Relaxed structures: InSb3Se3Te3

In InSb3Se3Te3, every In atom was replaced by Sc, Ga or As. Each began in the structure of InSb3Se3Te3, and the atoms and the lattice relaxed within its symmetry.

InSb3Se3Te3 (Pm), relaxed in r2SCAN+rVV10 (our DFT code):
{"group": "Pm", "cell": {"a": 7.172, "b": 4.15, "c": 10.208, "beta": 102.15}, "sites": [["In", "1b", 0.099, 0.5, 0.8162], ["Sb", "1a", 0.3771, 0, 0.1862], ["Sb", "1a", 0.6113, 0, 0.7977], ["Sb", "1b", 0.9042, 0.5, 0.1976], ["Se", "1a", 0.0106, 0, 0.99], ["Se", "1b", 0.2687, 0.5, 0.3457], ["Se", "1b", 0.7346, 0.5, 0.6571], ["Te", "1a", 0.2196, 0, 0.6486], ["Te", "1a", 0.7793, 0, 0.3628], ["Te", "1b", 0.4955, 0.5, 0.9981]]}

InSb3Se3Te3 (Pm), relaxed in rVV10 (our DFT code):
{"group": "Pm", "cell": {"a": 7.359, "b": 4.255, "c": 10.073, "beta": 102.59}, "sites": [["In", "1b", 0.0931, 0.5, 0.8073], ["Sb", "1a", 0.3798, 0, 0.1961], ["Sb", "1a", 0.6098, 0, 0.7939], ["Sb", "1b", 0.9037, 0.5, 0.2001], ["Se", "1a", 0.012, 0, 0.9895], ["Se", "1b", 0.2745, 0.5, 0.3579], ["Se", "1b", 0.7268, 0.5, 0.6452], ["Te", "1a", 0.2188, 0, 0.6383], ["Te", "1a", 0.7832, 0, 0.3718], ["Te", "1b", 0.4985, 0.5, 0.9999]]}

InSb3Se3Te3 (Pm), relaxed in BEEF-vdW (VASP):
{"group": "Pm", "cell": {"a": 7.339, "b": 4.229, "c": 10.545, "beta": 101.65}, "sites": [["In", "1b", 0.1028, 0.5, 0.8189], ["Sb", "1a", 0.3721, 0, 0.1815], ["Sb", "1a", 0.6126, 0, 0.8002], ["Sb", "1b", 0.9002, 0.5, 0.1962], ["Se", "1a", 0.0143, 0, 0.9921], ["Se", "1b", 0.2607, 0.5, 0.3368], ["Se", "1b", 0.7399, 0.5, 0.6643], ["Te", "1a", 0.2261, 0, 0.6541], ["Te", "1a", 0.7755, 0, 0.357], ["Te", "1b", 0.4958, 0.5, 0.999]]}

InSb3Se3Te3 (Pm), relaxed in r2SCAN+rVV10+SOC (our DFT code):
{"group": "Pm", "cell": {"a": 7.178, "b": 4.152, "c": 10.202, "beta": 102.15}, "sites": [["In", "1b", 0.099, 0.5, 0.8168], ["Sb", "1a", 0.3764, 0, 0.1854], ["Sb", "1a", 0.6113, 0, 0.797], ["Sb", "1b", 0.9041, 0.5, 0.1987], ["Se", "1a", 0.0109, 0, 0.9899], ["Se", "1b", 0.2686, 0.5, 0.3456], ["Se", "1b", 0.7351, 0.5, 0.6568], ["Te", "1a", 0.2198, 0, 0.6483], ["Te", "1a", 0.7791, 0, 0.3636], ["Te", "1b", 0.4956, 0.5, 0.9979]]}

InSb3Se3Te3 (Pm), relaxed in LDA (CP2K):
{"group": "Pm", "cell": {"a": 7.131, "b": 4.152, "c": 9.69, "beta": 102.68}, "sites": [["In", "1b", 0.092, 0.5, 0.8049], ["Sb", "1a", 0.3809, 0, 0.1991], ["Sb", "1a", 0.6127, 0, 0.7957], ["Sb", "1b", 0.9051, 0.5, 0.1976], ["Se", "1a", 0.0091, 0, 0.9888], ["Se", "1b", 0.2776, 0.5, 0.3642], ["Se", "1b", 0.7251, 0.5, 0.6412], ["Te", "1a", 0.2165, 0, 0.6337], ["Te", "1a", 0.7848, 0, 0.3759], ["Te", "1b", 0.4962, 0.5, 0.999]]}

ScSb3Se3Te3 (Pm), relaxed in rVV10 (our DFT code):
{"group": "Pm", "cell": {"a": 7.33, "b": 4.182, "c": 10.229, "beta": 103.46}, "sites": [["Sb", "1a", 0.3814, 0, 0.191], ["Sb", "1a", 0.6045, 0, 0.7884], ["Sb", "1b", 0.9079, 0.5, 0.2037], ["Sc", "1b", 0.0947, 0.5, 0.8206], ["Se", "1a", 0.0132, 0, 0.9807], ["Se", "1b", 0.2773, 0.5, 0.3532], ["Se", "1b", 0.7418, 0.5, 0.6527], ["Te", "1a", 0.2077, 0, 0.6464], ["Te", "1a", 0.7832, 0, 0.3708], ["Te", "1b", 0.4883, 0.5, 0.9924]]}

ScSb3Se3Te3 (Pm), relaxed in BEEF-vdW (VASP):
{"group": "Pm", "cell": {"a": 7.332, "b": 4.163, "c": 10.7, "beta": 102.61}, "sites": [["Sb", "1a", 0.3728, 0, 0.1755], ["Sb", "1a", 0.6054, 0, 0.7946], ["Sb", "1b", 0.9042, 0.5, 0.1999], ["Sc", "1b", 0.1024, 0.5, 0.8306], ["Se", "1a", 0.0183, 0, 0.9847], ["Se", "1b", 0.2664, 0.5, 0.3328], ["Se", "1b", 0.7499, 0.5, 0.6706], ["Te", "1a", 0.2158, 0, 0.6619], ["Te", "1a", 0.776, 0, 0.3559], ["Te", "1b", 0.4889, 0.5, 0.9934]]}

ScSb3Se3Te3 (Pm), relaxed in r2SCAN+rVV10+SOC (our DFT code):
{"group": "Pm", "cell": {"a": 7.197, "b": 4.097, "c": 10.298, "beta": 103.11}, "sites": [["Sb", "1a", 0.3765, 0, 0.1813], ["Sb", "1a", 0.6046, 0, 0.7914], ["Sb", "1b", 0.9075, 0.5, 0.2041], ["Sc", "1b", 0.0986, 0.5, 0.8253], ["Se", "1a", 0.0145, 0, 0.9838], ["Se", "1b", 0.2739, 0.5, 0.3432], ["Se", "1b", 0.7428, 0.5, 0.6609], ["Te", "1a", 0.2124, 0, 0.652], ["Te", "1a", 0.779, 0, 0.3647], ["Te", "1b", 0.4904, 0.5, 0.9934]]}

GaSb3Se3Te3 (Pm), relaxed in rVV10 (our DFT code):
{"group": "Pm", "cell": {"a": 7.275, "b": 4.175, "c": 10.053, "beta": 101.16}, "sites": [["Ga", "1b", 0.0598, 0.5, 0.7812], ["Sb", "1a", 0.3892, 0, 0.2242], ["Sb", "1a", 0.6184, 0, 0.8061], ["Sb", "1b", 0.8918, 0.5, 0.1743], ["Se", "1a", 0.017, 0, 0.9722], ["Se", "1b", 0.2845, 0.5, 0.3786], ["Se", "1b", 0.7288, 0.5, 0.6411], ["Te", "1a", 0.2153, 0, 0.6518], ["Te", "1a", 0.7907, 0, 0.3638], ["Te", "1b", 0.5044, 0.5, 0.0068]]}

GaSb3Se3Te3 (Pm), relaxed in BEEF-vdW (VASP):
{"group": "Pm", "cell": {"a": 7.284, "b": 4.141, "c": 10.494, "beta": 100.27}, "sites": [["Ga", "1b", 0.0539, 0.5, 0.7786], ["Sb", "1a", 0.3935, 0, 0.2268], ["Sb", "1a", 0.6265, 0, 0.8171], ["Sb", "1b", 0.8842, 0.5, 0.1616], ["Se", "1a", 0.0083, 0, 0.9672], ["Se", "1b", 0.2886, 0.5, 0.3703], ["Se", "1b", 0.7294, 0.5, 0.6549], ["Te", "1a", 0.2189, 0, 0.6666], ["Te", "1a", 0.7895, 0, 0.3479], ["Te", "1b", 0.5071, 0.5, 0.009]]}

GaSb3Se3Te3 (Pm), relaxed in r2SCAN+rVV10+SOC (our DFT code):
{"group": "Pm", "cell": {"a": 7.096, "b": 4.043, "c": 10.221, "beta": 100.46}, "sites": [["Ga", "1b", 0.0567, 0.5, 0.7861], ["Sb", "1a", 0.3903, 0, 0.2275], ["Sb", "1a", 0.6183, 0, 0.8097], ["Sb", "1b", 0.8861, 0.5, 0.1631], ["Se", "1a", 0.0149, 0, 0.9647], ["Se", "1b", 0.2905, 0.5, 0.3776], ["Se", "1b", 0.7316, 0.5, 0.6499], ["Te", "1a", 0.2163, 0, 0.661], ["Te", "1a", 0.7925, 0, 0.3521], ["Te", "1b", 0.5029, 0.5, 0.0083]]}

AsSb3Se3Te3 (Pm), relaxed in rVV10 (our DFT code):
{"group": "Pm", "cell": {"a": 7.296, "b": 4.203, "c": 10.162, "beta": 102.55}, "sites": [["As", "1b", 0.0847, 0.5, 0.7822], ["Sb", "1a", 0.3893, 0, 0.2147], ["Sb", "1a", 0.6347, 0, 0.8164], ["Sb", "1b", 0.8924, 0.5, 0.1785], ["Se", "1a", 0.998, 0, 0.991], ["Se", "1b", 0.2751, 0.5, 0.3655], ["Se", "1b", 0.744, 0.5, 0.65], ["Te", "1a", 0.2101, 0, 0.6364], ["Te", "1a", 0.7818, 0, 0.3665], ["Te", "1b", 0.4898, 0.5, 0.9989]]}

AsSb3Se3Te3 (Pm), relaxed in BEEF-vdW (VASP):
{"group": "Pm", "cell": {"a": 7.324, "b": 4.165, "c": 10.647, "beta": 101.26}, "sites": [["As", "1b", 0.0893, 0.5, 0.7826], ["Sb", "1a", 0.3872, 0, 0.2131], ["Sb", "1a", 0.6473, 0, 0.8301], ["Sb", "1b", 0.8798, 0.5, 0.1672], ["Se", "1a", 0.9913, 0, 0.9918], ["Se", "1b", 0.2651, 0.5, 0.3494], ["Se", "1b", 0.76, 0.5, 0.6675], ["Te", "1a", 0.2153, 0, 0.6471], ["Te", "1a", 0.7703, 0, 0.3505], ["Te", "1b", 0.4945, 0.5, 0.0007]]}

AsSb3Se3Te3 (Pm), relaxed in r2SCAN+rVV10+SOC (our DFT code):
{"group": "Pm", "cell": {"a": 7.135, "b": 4.098, "c": 10.267, "beta": 101.85}, "sites": [["As", "1b", 0.0862, 0.5, 0.7852], ["Sb", "1a", 0.3875, 0, 0.2121], ["Sb", "1a", 0.6392, 0, 0.8235], ["Sb", "1b", 0.8876, 0.5, 0.1714], ["Se", "1a", 0.9967, 0, 0.9902], ["Se", "1b", 0.271, 0.5, 0.357], ["Se", "1b", 0.7512, 0.5, 0.6593], ["Te", "1a", 0.2129, 0, 0.6443], ["Te", "1a", 0.7775, 0, 0.3572], ["Te", "1b", 0.4902, 0.5, 0.9998]]}

AsSb3Se3Te3 (Pm), relaxed in LDA (CP2K):
{"group": "Pm", "cell": {"a": 7.082, "b": 4.083, "c": 9.795, "beta": 102.74}, "sites": [["As", "1b", 0.0914, 0.5, 0.7984], ["Sb", "1a", 0.384, 0, 0.2056], ["Sb", "1a", 0.6283, 0, 0.8069], ["Sb", "1b", 0.8991, 0.5, 0.1831], ["Se", "1a", 0.0033, 0, 0.9891], ["Se", "1b", 0.2732, 0.5, 0.3662], ["Se", "1b", 0.7431, 0.5, 0.646], ["Te", "1a", 0.2077, 0, 0.6391], ["Te", "1a", 0.783, 0, 0.3695], ["Te", "1b", 0.4868, 0.5, 0.9962]]}

GaSb3Se3Te3 (Pm), held on the lattice of InSb3Se3Te3, relaxed in r2SCAN+rVV10 (our DFT code):
{"group": "Pm", "cell": {"a": 7.174, "b": 4.15, "c": 10.204, "beta": 102.15}, "sites": [["Ga", "1b", 0.1577, 0.5, 0.7552], ["Sb", "1a", 0.3645, 0, 0.1956], ["Sb", "1a", 0.6617, 0, 0.8278], ["Sb", "1b", 0.8719, 0.5, 0.191], ["Se", "1a", 0.9781, 0, 0.0214], ["Se", "1b", 0.2322, 0.5, 0.339], ["Se", "1b", 0.8083, 0.5, 0.6968], ["Te", "1a", 0.244, 0, 0.6215], ["Te", "1a", 0.7384, 0, 0.3715], ["Te", "1b", 0.4432, 0.5, 0.9803]]}

GaSb3Se3Te3 (Pm), held on the lattice of InSb3Se3Te3, relaxed in rVV10 (our DFT code):
{"group": "Pm", "cell": {"a": 7.356, "b": 4.255, "c": 10.076, "beta": 102.56}, "sites": [["Ga", "1b", 0.1472, 0.5, 0.7534], ["Sb", "1a", 0.3719, 0, 0.2003], ["Sb", "1a", 0.6585, 0, 0.8224], ["Sb", "1b", 0.8806, 0.5, 0.1952], ["Se", "1a", 0.9797, 0, 0.0181], ["Se", "1b", 0.2419, 0.5, 0.3486], ["Se", "1b", 0.7958, 0.5, 0.6854], ["Te", "1a", 0.2325, 0, 0.616], ["Te", "1a", 0.7466, 0, 0.3788], ["Te", "1b", 0.4453, 0.5, 0.9818]]}

GaSb3Se3Te3 (Pm), held on the lattice of InSb3Se3Te3, relaxed in BEEF-vdW (VASP):
{"group": "Pm", "cell": {"a": 7.339, "b": 4.229, "c": 10.549, "beta": 101.66}, "sites": [["Ga", "1b", 0.1628, 0.5, 0.7551], ["Sb", "1a", 0.3629, 0, 0.1937], ["Sb", "1a", 0.6676, 0, 0.8312], ["Sb", "1b", 0.87, 0.5, 0.1902], ["Se", "1a", 0.9728, 0, 0.0243], ["Se", "1b", 0.2264, 0.5, 0.3338], ["Se", "1b", 0.8143, 0.5, 0.7023], ["Te", "1a", 0.2519, 0, 0.6247], ["Te", "1a", 0.7299, 0, 0.3651], ["Te", "1b", 0.4414, 0.5, 0.9796]]}

GaSb3Se3Te3 (Pm), held on the lattice of InSb3Se3Te3, relaxed in r2SCAN+rVV10+SOC (our DFT code):
{"group": "Pm", "cell": {"a": 7.178, "b": 4.152, "c": 10.203, "beta": 102.15}, "sites": [["Ga", "1b", 0.1573, 0.5, 0.7551], ["Sb", "1a", 0.3652, 0, 0.1958], ["Sb", "1a", 0.662, 0, 0.8279], ["Sb", "1b", 0.8724, 0.5, 0.1911], ["Se", "1a", 0.9781, 0, 0.0212], ["Se", "1b", 0.232, 0.5, 0.339], ["Se", "1b", 0.808, 0.5, 0.6967], ["Te", "1a", 0.2432, 0, 0.6211], ["Te", "1a", 0.7388, 0, 0.372], ["Te", "1b", 0.4429, 0.5, 0.9801]]}
